Relaxed structures: Co

A uniaxial stress strained pure Co along [110]. Positive strain is tensile. The atoms and the rest of the lattice relaxed, so that the only stress is the imposed one.

Co (Fm-3m), -0.5% uniaxial strain along [110], spin-polarized, relaxed in PBEsol (VASP):
{"group": "Immm", "cell": {"a": 2.436, "b": 2.448, "c": 3.472}, "sites": [["Co", "2a", 0, 0, 0]]}

Co (Fm-3m), -1% uniaxial strain along [110], spin-polarized, relaxed in PBEsol (VASP):
{"group": "Immm", "cell": {"a": 2.424, "b": 2.447, "c": 3.482}, "sites": [["Co", "2a", 0, 0, 0]]}

Co (Fm-3m), -1.5% uniaxial strain along [110], spin-polarized, relaxed in PBEsol (VASP):
{"group": "Immm", "cell": {"a": 2.411, "b": 2.447, "c": 3.493}, "sites": [["Co", "2a", 0, 0, 0]]}

Co (Fm-3m), -1.5% uniaxial strain along [110], other dimensions held, spin-polarized, relaxed in PBEsol (VASP):
{"group": "Immm", "cell": {"a": 2.411, "b": 2.448, "c": 3.462}, "sites": [["Co", "2a", 0, 0, 0]]}
